Relaxed structures: Zn3V2O8

In Zn3V2O8, one O atom in 16 (4-fold site) was replaced by H, As or Br. All runs used one cell of 26 atoms, in which the atoms and the lattice relaxed.

Zn3V2O8 (Cmce), relaxed in PBEsol:
{"group": "Cmce", "cell": {"a": 6.041, "b": 11.521, "c": 8.237}, "sites": [["O", "8f", 0, 0.0003, 0.2451], ["O", "8f", 0, 0.25, 0.7725], ["O", "16g", 0.2289, 0.1181, 0.4992], ["V", "8f", 0, 0.122, 0.38], ["Zn", "4a", 0, 0, 0], ["Zn", "8e", 0.25, 0.1361, 0.75]]}

Zn3V2O8 (Cmce), relaxed in HISS:
{"group": "Cmce", "cell": {"a": 6.068, "b": 11.494, "c": 8.209}, "sites": [["O", "8f", 0, 0.0015, 0.2449], ["O", "8f", 0, 0.2494, 0.2752], ["O", "16g", 0.2234, 0.1177, 0.4974], ["V", "8f", 0, 0.122, 0.3795], ["Zn", "4a", 0, 0, 0], ["Zn", "8e", 0.25, 0.137, 0.75]]}

H substituting for O (4-fold site) in Zn3V2O8 (Cmce), 1 in 16, spin-polarized, relaxed in PBEsol:
26
Lattice="-6.0475 0 0 -3.0237 5.8388 -0.043 0 0.0596 -8.1589" pbc="T T T"
O -7.443 4.481 -8.185
O -4.652 4.481 -8.185
V -6.047 4.446 -7.202
O -6.047 2.975 -6.305
Zn -4.528 1.648 -6.161
Zn -1.52 1.648 -6.161
O -3.024 5.854 -6.193
O -6.047 5.869 -6.127
O -3.024 2.996 -5.953
V -3.024 4.477 -5.076
Zn -3.024 0.036 -4.078
O -4.623 1.443 -4.131
O -1.425 1.443 -4.131
O -7.711 4.562 -4.039
O -4.384 4.562 -4.039
V -6.047 1.545 -3.216
O -6.047 2.946 -2.235
O -6.047 5.85 -2.113
H -6.047 0.061 -1.952
Zn -7.567 4.21 -2.038
Zn -4.528 4.21 -2.038
O -3.024 2.893 -1.893
V -3.024 1.417 -0.987
Zn -3.024 5.773 -0.087
O -4.44 1.332 -0.031
O -1.607 1.332 -0.031

As substituting for O (4-fold site) in Zn3V2O8 (Cmce), 1 in 16, spin-polarized, relaxed in PBEsol:
26
Lattice="-6.2187 0 0 -3.1093 5.9199 -0.1131 0 0.1587 -8.3956" pbc="T T T"
O -4.437 1.556 -8.381
O -1.782 1.556 -8.381
O -7.573 4.523 -8.414
O -4.864 4.523 -8.414
Zn -3.109 5.337 -8.158
V -6.219 4.529 -7.384
O -6.219 3.047 -6.5
Zn -4.637 1.745 -6.408
Zn -1.582 1.745 -6.408
O -3.109 5.989 -6.369
O -6.219 5.965 -6.34
O -3.109 3.114 -6.186
V -3.109 4.583 -5.264
O -4.743 1.561 -4.39
O -1.476 1.561 -4.39
O -7.94 4.669 -4.294
O -4.497 4.669 -4.294
Zn -3.109 0.15 -4.181
V -6.219 1.822 -3.568
O -6.219 3.245 -2.587
O -3.109 0.073 -2.151
Zn -7.782 4.327 -2.213
Zn -4.655 4.327 -2.213
O -3.109 2.999 -1.89
As -6.219 0.317 -1.811
V -3.109 1.485 -1.013

As substituting for O (4-fold site) in Zn3V2O8 (Cmce), 1 in 16, spin-polarized, relaxed in r2SCAN:
26
Lattice="-6.4079 0 0 -3.2039 5.8845 -0.1277 0 0.1803 -8.2947" pbc="T T T"
O -4.541 1.598 -8.306
O -1.866 1.598 -8.306
O -7.753 4.511 -8.316
O -5.063 4.511 -8.316
Zn -3.204 4.909 -8.036
V -6.408 4.516 -7.277
Zn -4.799 1.726 -6.357
Zn -1.608 1.726 -6.357
O -6.408 3.036 -6.413
O -3.204 5.916 -6.359
O -3.204 3.114 -6.179
O -6.408 5.961 -6.246
V -3.204 4.558 -5.203
O -4.929 1.572 -4.355
O -1.479 1.572 -4.355
O -8.218 4.627 -4.251
O -4.598 4.627 -4.251
Zn -3.204 0.29 -4.135
V -6.408 1.836 -3.514
O -6.408 3.245 -2.535
O -3.204 0.139 -2.175
Zn -7.973 4.385 -2.202
Zn -4.843 4.385 -2.202
O -3.204 3.088 -1.815
As -6.408 0.324 -1.747
V -3.204 1.523 -1.019

As substituting for O (4-fold site) in Zn3V2O8 (Cmce), 1 in 16, spin-polarized, relaxed in HISS:
26
Lattice="-6.3109 0 0 -3.1555 5.9211 -0.1251 0 0.1766 -8.3533" pbc="T T T"
O -7.652 4.564 -8.359
O -4.97 4.564 -8.359
O -4.449 1.59 -8.344
O -1.862 1.59 -8.344
Zn -3.155 5.244 -8.123
V -6.311 4.556 -7.355
O -6.311 3.08 -6.511
Zn -4.711 1.802 -6.391
Zn -1.6 1.802 -6.391
O -3.155 5.94 -6.351
O -6.311 5.943 -6.295
O -3.155 3.129 -6.146
V -3.155 4.585 -5.236
O -4.881 1.583 -4.381
O -1.43 1.583 -4.381
O -8.098 4.666 -4.291
O -4.524 4.666 -4.291
Zn -3.155 0.148 -4.159
V -6.311 1.828 -3.547
O -6.311 3.253 -2.614
O -3.155 0.121 -2.164
Zn -7.893 4.318 -2.218
Zn -4.729 4.318 -2.218
As -6.311 0.322 -1.786
O -3.155 3.018 -1.841
V -3.155 1.496 -1.008

Br substituting for O (4-fold site) in Zn3V2O8 (Cmce), 1 in 16, spin-polarized, relaxed in PBEsol:
26
Lattice="-6.4003 0 0 -3.2002 5.8545 -0.1019 0 0.145 -8.3066" pbc="T T T"
O -4.509 1.613 -8.28
O -1.891 1.613 -8.28
O -7.759 4.546 -8.334
O -5.042 4.546 -8.334
Zn -3.2 4.293 -7.868
V -6.4 4.482 -7.3
Zn -4.811 1.605 -6.368
Zn -1.589 1.605 -6.368
O -6.4 3.007 -6.424
O -3.2 5.878 -6.339
O -3.2 3.117 -6.212
O -6.4 5.897 -6.242
V -3.2 4.563 -5.169
O -4.836 1.585 -4.381
O -1.564 1.585 -4.381
O -8.206 4.632 -4.22
O -4.595 4.632 -4.22
Zn -3.2 0.274 -4.126
V -6.4 1.851 -3.686
O -6.4 3.208 -2.511
O -3.2 0.142 -2.154
Zn -7.938 4.317 -2.192
Zn -4.862 4.317 -2.192
Br -6.4 0.368 -1.787
O -3.2 3.155 -1.709
V -3.2 1.524 -0.998

Br substituting for O (4-fold site) in Zn3V2O8 (Cmce), 1 in 16, spin-polarized, relaxed in r2SCAN:
26
Lattice="-6.4343 0 0 -3.2172 5.8755 -0.0969 0 0.1384 -8.3119" pbc="T T T"
O -4.523 1.611 -8.28
O -1.911 1.611 -8.28
O -7.792 4.548 -8.323
O -5.077 4.548 -8.323
Zn -3.217 4.323 -7.883
V -6.434 4.484 -7.293
Zn -4.834 1.607 -6.372
Zn -1.601 1.607 -6.372
O -6.434 3.01 -6.414
O -3.217 5.883 -6.339
O -3.217 3.13 -6.222
O -6.434 5.898 -6.238
V -3.217 4.564 -5.17
O -4.86 1.588 -4.386
O -1.575 1.588 -4.386
O -8.26 4.637 -4.223
O -4.609 4.637 -4.223
Zn -3.217 0.293 -4.127
V -6.434 1.872 -3.708
O -6.434 3.231 -2.517
O -3.217 0.157 -2.156
Zn -7.977 4.323 -2.19
Zn -4.892 4.323 -2.19
Br -6.434 0.359 -1.795
O -3.217 3.165 -1.692
V -3.217 1.529 -0.993

Br substituting for O (4-fold site) in Zn3V2O8 (Cmce), 1 in 16, spin-polarized, relaxed in HISS:
26
Lattice="-6.4507 0 0 -3.2254 5.8675 -0.1061 0 0.1516 -8.2853" pbc="T T T"
O -4.509 1.607 -8.269
O -1.942 1.607 -8.269
O -7.798 4.555 -8.287
O -5.104 4.555 -8.287
Zn -3.225 4.369 -7.851
V -6.451 4.495 -7.282
Zn -4.853 1.636 -6.364
Zn -1.598 1.636 -6.364
O -6.451 3.027 -6.439
O -3.225 5.857 -6.313
O -3.225 3.14 -6.207
O -6.451 5.872 -6.221
V -3.225 4.552 -5.155
O -4.904 1.59 -4.38
O -1.547 1.59 -4.38
O -8.323 4.619 -4.213
O -4.579 4.619 -4.213
Zn -3.225 0.368 -4.115
V -6.451 1.864 -3.685
O -6.451 3.237 -2.542
O -3.225 0.195 -2.159
Zn -8.002 4.298 -2.187
Zn -4.9 4.298 -2.187
Br -6.451 0.355 -1.784
O -3.225 3.159 -1.661
V -3.225 1.527 -0.988
